Relaxed structures: MgZn2O3

In MgZn2O3, one Zn atom in 8 (site 3 of 4) was replaced by Al, Fe or Cu. All runs used one cell of 24 atoms, in which the atoms and the lattice relaxed.

MgZn2O3 (Amm2), relaxed in r2SCAN+rVV10:
{"group": "Amm2", "cell": {"a": 4.315, "b": 3.451, "c": 17.895}, "sites": [["Mg", "2b", 0.5, 0, 0.2774], ["Mg", "2b", 0.5, 0, 0.6108], ["O", "2a", 0, 0, 0.2778], ["O", "2a", 0, 0, 0.6109], ["O", "2a", 0, 0, 0.9444], ["O", "2b", 0.5, 0, 0.0562], ["O", "2b", 0.5, 0, 0.3886], ["O", "2b", 0.5, 0, 0.722], ["Zn", "2a", 0, 0, 0.0552], ["Zn", "2a", 0, 0, 0.3893], ["Zn", "2a", 0, 0, 0.7222], ["Zn", "2b", 0.5, 0, 0.945]]}

MgZn2O3 (Amm2), relaxed in rVV10:
{"group": "Amm2", "cell": {"a": 4.455, "b": 3.491, "c": 18.105}, "sites": [["Mg", "2b", 0.5, 0, 0.2771], ["Mg", "2b", 0.5, 0, 0.611], ["O", "2a", 0, 0, 0.2777], ["O", "2a", 0, 0, 0.6109], ["O", "2a", 0, 0, 0.9445], ["O", "2b", 0.5, 0, 0.0569], ["O", "2b", 0.5, 0, 0.388], ["O", "2b", 0.5, 0, 0.722], ["Zn", "2a", 0, 0, 0.0554], ["Zn", "2a", 0, 0, 0.3892], ["Zn", "2a", 0, 0, 0.7222], ["Zn", "2b", 0.5, 0, 0.9452]]}

Al substituting for Zn (site 3 of 4) in MgZn2O3 (Amm2), 1 in 8, relaxed in r2SCAN+rVV10:
24
Lattice="4.3183 3.4408 -0.001 -4.3183 3.4408 -0.001 0 -1.7229 8.9704" pbc="T T T"
Zn 0 0.006 0.977
O -2.155 3.441 0.991
Zn 0 3.437 0.982
O 2.155 3.441 0.991
Mg -2.161 1.721 1.991
O 0 1.716 2.01
Mg 2.161 1.721 1.991
O 0 5.168 2
O -2.161 1.718 3.992
Zn 0 1.714 3.999
O 2.161 1.718 3.992
Zn 0 5.165 3.994
Mg -2.131 3.439 4.977
O 0 3.44 5.05
Mg 2.131 3.439 4.977
O 0 0 5.12
Al 0 -0.003 6.953
O -2.372 3.437 6.961
Zn 0 3.438 7.017
O 2.372 3.437 6.961
O 0 1.617 7.854
O 0 5.26 7.853
Zn -2.158 1.717 7.995
Zn 2.158 1.717 7.995

Al substituting for Zn (site 3 of 4) in MgZn2O3 (Amm2), 1 in 8, relaxed in rVV10:
24
Lattice="4.465 3.4786 -0.0009 -4.465 3.4786 -0.0009 0 -1.7417 9.0607" pbc="T T T"
Zn 0 0.009 0.989
O -2.227 3.478 1.012
Zn 0 3.471 0.997
O 2.227 3.478 1.012
Mg -2.236 1.739 2.014
O 0 1.733 2.033
Mg 2.236 1.739 2.014
O 0 5.226 2.015
O -2.237 1.737 4.031
Zn 0 1.727 4.042
O 2.237 1.737 4.031
Zn 0 5.228 4.034
Mg -2.199 3.477 5.022
Mg 2.199 3.477 5.022
O 0 3.477 5.097
O 0 0.001 5.169
Al 0 -0.002 7.019
O -2.489 3.475 7.021
O 2.489 3.475 7.021
Zn 0 3.476 7.087
O 0 1.635 7.939
O 0 5.319 7.938
Zn -2.231 1.737 8.074
Zn 2.231 1.737 8.074

Fe substituting for Zn (site 3 of 4) in MgZn2O3 (Amm2), 1 in 8, spin-polarized, relaxed in r2SCAN+rVV10:
24
Lattice="4.3239 3.4712 -0.0023 -4.3239 3.4712 -0.0023 0 -1.7415 8.9189" pbc="T T T"
Zn 0 -0.005 0.998
O -2.162 3.47 1.002
Zn 0 3.474 0.992
O 2.162 3.47 1.002
Mg -2.161 1.735 1.972
O 0 1.736 1.962
Mg 2.161 1.735 1.972
O 0 5.206 1.965
O -2.162 1.736 3.961
Zn 0 1.737 3.962
O 2.162 1.736 3.961
Zn 0 5.208 3.963
O 0 0.003 4.938
Mg -2.177 3.472 4.94
O 0 3.473 4.937
Mg 2.177 3.472 4.94
O -2.147 3.464 6.936
Zn 0 3.462 6.924
O 2.147 3.464 6.936
Fe 0 -0.02 7.005
Zn -2.158 1.727 7.935
O 0 1.741 7.916
Zn 2.158 1.727 7.935
O 0 5.185 7.918

Fe substituting for Zn (site 3 of 4) in MgZn2O3 (Amm2), 1 in 8, spin-polarized, relaxed in rVV10:
24
Lattice="4.4617 3.5064 -0.0015 -4.4617 3.5064 -0.0015 0 -1.7571 9.031" pbc="T T T"
Zn 0 -0.004 1.011
O -2.231 3.506 1.024
Zn 0 3.509 1.006
O 2.231 3.506 1.024
Mg -2.229 1.753 2.001
O 0 1.754 1.99
Mg 2.229 1.753 2.001
O 0 5.259 1.993
O -2.231 1.754 4.01
Zn 0 1.755 4.014
O 2.231 1.754 4.01
Zn 0 5.26 4.014
O 0 0.003 5.013
Mg -2.25 3.507 4.998
O 0 3.508 5.005
Mg 2.25 3.507 4.998
O -2.232 3.502 7.012
Zn 0 3.5 7.009
O 2.232 3.502 7.012
Fe 0 -0.016 7.091
Zn -2.227 1.747 8.039
O 0 1.75 8.01
Zn 2.227 1.747 8.039
O 0 5.251 8.012

Cu substituting for Zn (site 3 of 4) in MgZn2O3 (Amm2), 1 in 8, spin-polarized, relaxed in r2SCAN+rVV10:
24
Lattice="4.2676 3.4708 0.0002 -4.2676 3.4708 0.0002 0 -1.735 8.9737" pbc="T T T"
Zn 0 -0.007 1
O -2.139 3.471 1.013
Zn 0 3.477 0.991
O 2.139 3.471 1.013
Mg -2.132 1.735 1.989
O 0 1.743 1.979
Mg 2.132 1.735 1.989
O 0 5.198 1.998
O -2.129 1.736 3.988
Zn 0 1.747 3.986
O 2.129 1.736 3.988
Zn 0 5.196 3.993
O 0 0 4.925
Mg -2.173 3.472 4.974
O 0 3.472 5.023
Mg 2.173 3.472 4.974
Cu 0 0 6.989
O -2.273 3.471 6.975
Zn 0 3.471 6.981
O 2.273 3.471 6.975
Zn -2.136 1.735 7.99
Zn 2.136 1.735 7.99
O 0 1.806 7.981
O 0 5.135 7.984

Cu substituting for Zn (site 3 of 4) in MgZn2O3 (Amm2), 1 in 8, spin-polarized, relaxed in rVV10:
24
Lattice="4.3939 3.5142 0.0004 -4.3939 3.5142 0.0004 0 -1.756 9.0893" pbc="T T T"
Zn 0 -0.009 1.018
O -2.205 3.514 1.038
Zn 0 3.522 1.006
O 2.205 3.514 1.038
Mg -2.195 1.757 2.019
O 0 1.767 2.004
Mg 2.195 1.757 2.019
O 0 5.261 2.027
O -2.191 1.758 4.039
Zn 0 1.774 4.036
O 2.191 1.758 4.039
Zn 0 5.255 4.044
O 0 -0.001 4.975
Mg -2.252 3.515 5.032
Mg 2.252 3.515 5.032
O 0 3.516 5.089
Cu 0 0.001 7.073
O -2.358 3.516 7.055
Zn 0 3.516 7.068
O 2.358 3.516 7.055
Zn -2.2 1.758 8.098
O 0 1.836 8.088
Zn 2.2 1.758 8.098
O 0 5.194 8.092
